Relaxed structures: Ni3Sn

Superlattices of Ni3Sn and Cu3Sn were built with (0001) interfaces. Each has n planes of Ni and then n of Cu, and n was varied. Each stands free: its atoms and lattice relaxed, so the two kinds of layer share one in-plane lattice. The two pure crystals are given unstrained, in the same structure.

Ni3Sn (P63/mmc), relaxed in LDA (Quantum ESPRESSO):
{"group": "P6_3/mmc", "cell": {"a": 5.177, "c": 4.149}, "sites": [["Ni", "6h", 0.1594, 0.3188, 0.25], ["Sn", "2d", "1/3", "2/3", 0.75]]}

Ni3Sn (P63/mmc), relaxed in SCAN+rVV10 (VASP):
{"group": "P6_3/mmc", "cell": {"a": 5.213, "c": 4.194}, "sites": [["Ni", "6h", 0.159, 0.3181, 0.25], ["Sn", "2d", "1/3", "2/3", 0.75]]}

Cu3Ni3Sn2 (P-6m2), 1 + 1 superlattice, relaxed in r2SCAN (VASP):
{"group": "P-6m2", "cell": {"a": 5.367, "c": 4.244}, "sites": [["Cu", "3j", 0.1548, 0.3096, 0], ["Ni", "3k", 0.3253, 0.1626, 0.5], ["Sn", "1d", "1/3", "2/3", 0.5], ["Sn", "1e", "2/3", "1/3", 0]]}

Cu3Ni3Sn2 (P-6m2), 1 + 1 superlattice, relaxed in PBEsol (VASP):
{"group": "P-6m2", "cell": {"a": 5.345, "c": 4.223}, "sites": [["Cu", "3j", 0.1551, 0.3101, 0], ["Ni", "3k", 0.3251, 0.1625, 0.5], ["Sn", "1d", "1/3", "2/3", 0.5], ["Sn", "1e", "2/3", "1/3", 0]]}

Cu3Ni3Sn2 (P-6m2), 1 + 1 superlattice, relaxed in LDA (Quantum ESPRESSO):
{"group": "P-6m2", "cell": {"a": 5.287, "c": 4.175}, "sites": [["Cu", "3k", 0.155, 0.3099, 0.5], ["Ni", "3j", 0.3243, 0.1621, 0], ["Sn", "1c", "1/3", "2/3", 0], ["Sn", "1f", "2/3", "1/3", 0.5]]}

Cu3Ni3Sn2 (P-6m2), 1 + 1 superlattice, relaxed in SCAN+rVV10 (VASP):
{"group": "P-6m2", "cell": {"a": 5.332, "c": 4.224}, "sites": [["Cu", "3j", 0.155, 0.3101, 0], ["Ni", "3k", 0.325, 0.1625, 0.5], ["Sn", "1d", "1/3", "2/3", 0.5], ["Sn", "1e", "2/3", "1/3", 0]]}

Cu3Ni3Sn2 (P-3m1), 2 + 2 superlattice, relaxed in PBEsol (VASP):
{"group": "P-3m1", "cell": {"a": 5.33, "c": 8.506}, "sites": [["Cu", "6i", 0.1595, 0.319, 0.3744], ["Ni", "6i", 0.158, 0.316, 0.8745], ["Sn", "2d", "1/3", "2/3", 0.1138], ["Sn", "2d", "1/3", "2/3", 0.6343]]}

Cu3Sn (P63/mmc), relaxed in r2SCAN (VASP):
{"group": "P6_3/mmc", "cell": {"a": 5.529, "c": 4.257}, "sites": [["Cu", "6h", 0.1552, 0.3105, 0.25], ["Sn", "2d", "1/3", "2/3", 0.75]]}

Cu3Sn (P63/mmc), relaxed in SCAN+rVV10 (VASP):
{"group": "P6_3/mmc", "cell": {"a": 5.487, "c": 4.21}, "sites": [["Cu", "6h", 0.1544, 0.3089, 0.25], ["Sn", "2d", "1/3", "2/3", 0.75]]}
